NiTaO4 (I41md)

The starting structure is a calculated one from the Alexandria database (agm002173607).

Structure relaxed by HSE06 in our DFT code. Also run on that structure: G0W0@r2SCAN (VASP). Relaxed separately: r2SCAN (our DFT code).

Computing times, on virtual CPUs of a shared AMD EPYC server
Method | k-points | One run
HSE06 (our DFT code) | 6×6×6 | 1.7 min on 8 CPUs
HSE06 (VASP) | 3×3×3 | not given
r2SCAN (our DFT code) | 6×6×6 | 2 min on 1 CPU
r2SCAN+rVV10 (our DFT code) | 6×6×6 | 3.4 min on 2 CPUs
N12-SX (VASP) | 3×3×3 | not given
G0W0@r2SCAN (VASP) | 4×4×4 | not given
PBEsol+DMFT (w2dynamics) | 8×8×8 | not given
One run is the wall time to compute the 12-atom cell from scratch, at fixed geometry with those k-points, plus any analysis of its bands, orbitals and charges, which differs between methods. Semilocal runs correct the energies, forces and stresses of HSE06 (VASP) and N12-SX (VASP) for a coarse k-mesh, and a single run's time leaves them out. DMFT's k-points and times are for primitive cells, which can have fewer atoms, and one run covers its bands and all the iterations of its loop.

The G0W0@r2SCAN gap is rough, as its basis and k-mesh aren't fully converged. Bulk NiTaO4 was computed with parallel spins. At its relaxed geometry under PBEsol, the lower of two antiparallel starts ends about 20 meV per magnetic atom higher, and no other order was tried. That test may not hold for HSE06, which finds much larger moments. A review of the runs doubts the band gap from r2SCAN+rVV10 (our DFT code), as the result may owe much to the strain of another method's geometry.

The crystal is tetragonal (I41md). Its primitive cell in extended XYZ format, in Å:
12
Lattice="-3.3152 3.3152 2.9094 3.3152 -3.3152 2.9094 3.3152 3.3152 -2.9094" pbc="T T T"
O 3.315 -2.077 2.87
O -1.238 3.315 1.415
O 3.315 2.077 2.87
O 1.238 3.315 1.415
O 0 1.305 2.954
O 2.01 0 1.499
O 3.315 2.01 0.045
O 4.62 0 1.499
Ni 0 0 4.365
Ni 0 3.315 0.001
Ta 0 0 1.428
Ta 0 3.315 2.883

Property | Method and value
Band gap (eV) | HSE06 gives 2.38, G0W0@r2SCAN gives 1.80, r2SCAN gives 0.83
Formation energy (eV/atom) | HSE06 gives −2.103, r2SCAN gives −2.192
Spin moment per atom (μB) | HSE06 gives 0.17, r2SCAN gives 0.17
Volume per atom (Å³) | HSE06 gives 10.66, r2SCAN gives 10.60
Harmonic-mean electron mass (m_e) | r2SCAN gives 3.339

Dynamical mean-field theory (PBEsol+DMFT in w2dynamics; U = 8.9 eV and J = 0.93 eV on Ni d; a static U of 8 eV on O p) describes the paramagnet at 600 K. Such results depend on U and J, and a gap is typically 0.6 eV off. The paramagnet is an insulator, whose states are 57% Ni d just below the gap and 51% just above. It has a gap of about 0.5 eV and unscreened d moments of up to 0.9 μB.

At 0 K, PBEsol in our DFT code finds no imaginary vibration at the zone centre.